Relaxed structures: Hf2Ti2CN3

One point defect at a time was put into Hf2Ti2CN3: C vacancy; Ti vacancy (next to 3 C and 3 N); Hf vacancy (next to 6 N). The perfect cell has 32 atoms. Its lattice was held, and the atoms relaxed.

A neutral C vacancy in Hf2Ti2CN3 (R3m), 32-atom cell, relaxed in PBEsol (VASP):
{"group": "R3m", "cell": {"a": 6.222, "c": 30.238}, "sites": [["C", "9b", 0.1672, 0.3345, 0.8313], ["Hf", "3a", 0, 0, 0.3751], ["Hf", "3a", 0, 0, 0.8746], ["Hf", "9b", 0.0048, 0.5024, 0.8764], ["Hf", "9b", 0.167, 0.334, 0.7083], ["N", "3a", 0, 0, 0.2519], ["N", "3a", 0, 0, 0.7508], ["N", "3a", 0, 0, 0.9987], ["N", "9b", 0.0005, 0.5002, 0.9986], ["N", "9b", 0.1671, 0.3342, 0.5863], ["N", "9b", 0.1679, 0.3358, 0.0839], ["Ti", "3a", 0, 0, 0.1263], ["Ti", "3a", 0, 0, 0.6254], ["Ti", "9b", 0.0023, 0.5011, 0.6248], ["Ti", "9b", 0.1751, 0.3502, 0.4568]]}

A neutral Ti vacancy (next to 3 C and 3 N) in Hf2Ti2CN3 (R3m), 32-atom cell, relaxed in PBEsol (VASP):
{"group": "R3m", "cell": {"a": 6.222, "c": 30.238}, "sites": [["C", "3a", 0, 0, 0.4973], ["C", "9b", 0.0106, 0.5053, 0.4983], ["Hf", "3a", 0, 0, 0.3736], ["Hf", "3a", 0, 0, 0.8768], ["Hf", "9b", 0.0037, 0.5019, 0.8732], ["Hf", "9b", 0.1694, 0.3387, 0.7105], ["N", "3a", 0, 0, 0.2525], ["N", "3a", 0, 0, 0.7512], ["N", "3a", 0, 0, 0.9992], ["N", "9b", 0.0014, 0.5007, 0.253], ["N", "9b", 0.1692, 0.3384, 0.332], ["N", "9b", 0.1731, 0.3463, 0.0809], ["Ti", "3a", 0, 0, 0.6252], ["Ti", "9b", 0.1669, 0.3339, 0.9586], ["Ti", "9b", 0.1693, 0.3386, 0.4597]]}

A neutral Hf vacancy (next to 6 N) in Hf2Ti2CN3 (R3m), 32-atom cell, relaxed in PBEsol (VASP):
{"group": "R3m", "cell": {"a": 6.222, "c": 30.238}, "sites": [["C", "3a", 0, 0, 0.4972], ["C", "9b", 0.0014, 0.5007, 0.4978], ["Hf", "3a", 0, 0, 0.8751], ["Hf", "9b", 0.0001, 0.5001, 0.8749], ["Hf", "9b", 0.1674, 0.3348, 0.7085], ["N", "3a", 0, 0, 0.2532], ["N", "3a", 0, 0, 0.7499], ["N", "3a", 0, 0, 0.9992], ["N", "9b", 0.0118, 0.5059, 0.7515], ["N", "9b", 0.1672, 0.3344, 0.5862], ["N", "9b", 0.1729, 0.3458, 0.3304], ["Ti", "3a", 0, 0, 0.1262], ["Ti", "3a", 0, 0, 0.6237], ["Ti", "9b", 0.0078, 0.5039, 0.1235], ["Ti", "9b", 0.1723, 0.3445, 0.9609]]}
